Relaxed structures: Ga2SeS

One point defect at a time was put into a sheet of Ga2SeS: Se-on-S antisite; Se vacancy; S-on-Se antisite. The perfect cell has 48 atoms. Its lattice was held, and the atoms relaxed.

A sheet of Ga2SeS, relaxed in PBE (GPAW):
48
Lattice="11.2476 9.9104 0 -11.2476 9.9104 0 0 0 16.2126" pbc="T T F"
Se -7.498 7.057 6.405
Se -3.749 7.057 6.405
Se 0 7.057 6.405
Se 3.749 7.057 6.405
Se 7.498 7.057 6.405
Se 0 16.968 6.405
S -1.875 2.117 6.694
S 1.875 2.117 6.694
S -5.624 12.027 6.694
S -1.875 12.027 6.694
S 1.875 12.027 6.694
S 5.624 12.027 6.694
Ga -5.624 6.139 7.761
Ga -1.875 6.139 7.761
Ga 1.875 6.139 7.761
Ga 5.624 6.139 7.761
Ga -1.875 16.049 7.761
Ga 1.875 16.049 7.761
Ga 0 1.211 7.87
Ga -7.498 11.121 7.87
Ga -3.749 11.121 7.87
Ga 0 11.121 7.87
Ga 3.749 11.121 7.87
Ga 7.498 11.121 7.87
Ga -7.498 8.7 8.342
Ga -3.749 8.7 8.342
Ga 0 8.7 8.342
Ga 3.749 8.7 8.342
Ga 7.498 8.7 8.342
Ga 0 18.61 8.342
Ga -1.875 3.772 8.452
Ga 1.875 3.772 8.452
Ga -5.624 13.682 8.452
Ga -1.875 13.682 8.452
Ga 1.875 13.682 8.452
Ga 5.624 13.682 8.452
S -5.624 7.794 9.519
S -1.875 7.794 9.519
S 1.875 7.794 9.519
S 5.624 7.794 9.519
S -1.875 17.704 9.519
S 1.875 17.704 9.519
Se 0 2.853 9.807
Se -7.498 12.763 9.807
Se -3.749 12.763 9.807
Se 0 12.763 9.807
Se 3.749 12.763 9.807
Se 7.498 12.763 9.807

A neutral Se-on-S antisite in a sheet of Ga2SeS, 48-atom cell, relaxed in PBE (GPAW):
48
Lattice="11.2476 9.9104 0 -11.2476 9.9104 0 0 0 16.2126" pbc="T T F"
Se -7.497 7.047 6.38
Se -3.746 7.056 6.396
Se 0.007 7.079 6.447
Se 3.742 7.079 6.447
Se 7.495 7.056 6.396
Se -0.001 16.958 6.38
S -1.875 2.128 6.677
S 1.875 2.114 6.667
S -5.623 12.039 6.677
S -1.874 12.03 6.689
S 1.875 12.001 6.707
S 5.623 12.03 6.689
Ga -5.625 6.137 7.745
Ga -1.873 16.048 7.745
Ga 1.875 16.041 7.736
Ga -0.001 1.207 7.841
Ga -1.882 6.143 7.771
Ga 1.875 6.132 7.793
Ga 5.631 6.143 7.771
Ga -7.497 11.118 7.841
Ga -3.754 11.125 7.856
Ga -0.012 11.121 7.886
Ga 3.761 11.121 7.886
Ga 7.503 11.125 7.856
Ga -7.504 8.697 8.311
Ga -3.769 8.704 8.329
Ga 7.518 8.704 8.329
Ga 0.006 18.607 8.311
Ga -1.872 3.771 8.447
Ga 1.875 3.756 8.435
Ga -0.037 8.709 8.395
Ga 3.786 8.709 8.395
Ga -5.626 13.682 8.447
Ga -1.878 13.685 8.446
Ga 1.875 13.679 8.443
Ga 5.627 13.685 8.446
S -5.641 7.796 9.501
S -1.923 7.793 9.535
S 5.672 7.793 9.535
S -1.857 17.706 9.501
S 1.875 17.703 9.49
Se 1.875 7.78 9.73
Se 0.001 2.836 9.792
Se -7.499 12.747 9.792
Se -3.751 12.76 9.8
Se -0.002 12.78 9.809
Se 3.752 12.78 9.809
Se 7.5 12.76 9.8

A neutral Se vacancy in a sheet of Ga2SeS, 48-atom cell, relaxed in PBE (GPAW):
47
Lattice="11.2476 9.9104 0 -11.2476 9.9104 0 0 0 16.2126" pbc="T T F"
Se 0 17.006 6.204
Se -7.335 7.097 6.304
Se 7.335 7.097 6.304
Se -3.335 7.061 6.57
Se 3.335 7.061 6.57
S -1.882 11.868 6.605
S 1.882 11.868 6.605
S -5.628 11.966 6.695
S 5.628 11.966 6.695
S -1.861 2.229 6.789
S 1.861 2.229 6.789
Ga -1.92 16.038 7.508
Ga 1.92 16.038 7.508
Ga -5.437 6.158 7.681
Ga 5.437 6.158 7.681
Ga 0 11.015 7.788
Ga 0 1.213 7.889
Ga -7.526 11.14 7.909
Ga -3.755 11.093 7.907
Ga 3.755 11.093 7.907
Ga 7.526 11.14 7.909
Ga -1.426 6.244 8.067
Ga 1.426 6.244 8.067
Ga -1.868 13.664 8.217
Ga 1.868 13.664 8.217
Ga 0 18.578 8.198
Ga -7.467 8.687 8.28
Ga 7.467 8.687 8.28
Ga -5.66 13.701 8.365
Ga 5.66 13.701 8.365
Ga -3.646 8.691 8.478
Ga 3.646 8.691 8.478
Ga -1.79 3.809 8.64
Ga 1.79 3.809 8.64
Ga 0 8.64 8.616
S -1.873 17.61 9.336
S 1.873 17.61 9.336
S -5.607 7.759 9.476
S 5.607 7.759 9.476
Se 0 12.779 9.615
Se -3.718 12.889 9.697
Se 3.718 12.889 9.697
Se -7.466 12.798 9.833
Se 7.466 12.798 9.833
S -1.875 7.866 9.854
S 1.875 7.866 9.854
Se 0 2.669 9.96

A neutral S-on-Se antisite in a sheet of Ga2SeS, 48-atom cell, relaxed in PBE (GPAW):
48
Lattice="11.2476 9.9104 0 -11.2476 9.9104 0 0 0 16.2126" pbc="T T F"
Se -7.478 7.061 6.383
Se -3.696 7.057 6.422
Se 3.696 7.057 6.422
Se 7.478 7.061 6.383
Se 0 16.968 6.372
S 0 7.047 6.623
S -1.872 2.133 6.698
S 1.872 2.133 6.698
S -5.625 12.024 6.685
S -1.874 12.009 6.678
S 1.874 12.009 6.678
S 5.625 12.024 6.685
Ga -5.603 6.142 7.745
Ga 5.603 6.142 7.745
Ga -1.881 16.047 7.723
Ga 1.881 16.047 7.723
Ga -1.841 6.148 7.817
Ga 1.841 6.148 7.817
Ga 0 1.207 7.862
Ga -7.501 11.124 7.864
Ga -3.751 11.121 7.866
Ga 0 11.107 7.857
Ga 3.751 11.121 7.866
Ga 7.501 11.124 7.864
Ga -7.497 8.699 8.325
Ga 7.497 8.699 8.325
Ga 0 18.604 8.314
Ga -3.743 8.704 8.355
Ga 0 8.693 8.384
Ga 3.743 8.704 8.355
Ga -5.628 13.686 8.436
Ga -1.873 13.681 8.419
Ga 1.873 13.681 8.419
Ga 5.628 13.686 8.436
Ga -1.863 3.769 8.474
Ga 1.863 3.769 8.474
S -5.627 7.791 9.508
S 5.627 7.791 9.508
S -1.873 17.694 9.488
S 1.873 17.694 9.488
S -1.884 7.812 9.565
S 1.884 7.812 9.565
Se 0 2.82 9.824
Se -7.493 12.764 9.804
Se -3.746 12.779 9.789
Se 0 12.768 9.78
Se 3.746 12.779 9.789
Se 7.493 12.764 9.804
